Relaxed structures: MnNbAs2

Biaxial strain was applied to MnNbAs2 in the (0001) plane. Positive strain is tensile. The atoms and the rest of the lattice relaxed, so that the only stress is the imposed one.

MnNbAs2 (P-3m1), spin-polarized, relaxed in PBEsol (GPAW):
{"group": "P-3m1", "cell": {"a": 3.413, "c": 6.267}, "sites": [["As", "2d", "1/3", "2/3", 0.7747], ["Mn", "1a", 0, 0, 0], ["Nb", "1b", 0, 0, 0.5]]}

MnNbAs2 (P-3m1), -2% biaxial strain in the (0001) plane, spin-polarized, relaxed in PBEsol (GPAW):
{"group": "P-3m1", "cell": {"a": 3.345, "c": 6.402}, "sites": [["As", "2d", "1/3", "2/3", 0.7741], ["Mn", "1a", 0, 0, 0], ["Nb", "1b", 0, 0, 0.5]]}

MnNbAs2 (P-3m1), -1% biaxial strain in the (0001) plane, spin-polarized, relaxed in PBEsol (GPAW):
{"group": "P-3m1", "cell": {"a": 3.379, "c": 6.334}, "sites": [["As", "2d", "1/3", "2/3", 0.7744], ["Mn", "1a", 0, 0, 0], ["Nb", "1b", 0, 0, 0.5]]}

MnNbAs2 (P-3m1), +1% biaxial strain in the (0001) plane, spin-polarized, relaxed in PBEsol (GPAW):
{"group": "P-3m1", "cell": {"a": 3.447, "c": 6.199}, "sites": [["As", "2d", "1/3", "2/3", 0.7749], ["Mn", "1a", 0, 0, 0], ["Nb", "1b", 0, 0, 0.5]]}

MnNbAs2 (P-3m1), +2% biaxial strain in the (0001) plane, spin-polarized, relaxed in PBEsol (GPAW):
{"group": "P-3m1", "cell": {"a": 3.481, "c": 6.127}, "sites": [["As", "2d", "1/3", "2/3", 0.775], ["Mn", "1a", 0, 0, 0], ["Nb", "1b", 0, 0, 0.5]]}

MnNbAs2 (P-3m1), +2% biaxial strain in the (0001) plane, other dimensions held, spin-polarized, relaxed in PBEsol (GPAW):
{"group": "P-3m1", "cell": {"a": 3.481, "c": 6.267}, "sites": [["As", "2d", "1/3", "2/3", 0.7734], ["Mn", "1a", 0, 0, 0], ["Nb", "1b", 0, 0, 0.5]]}
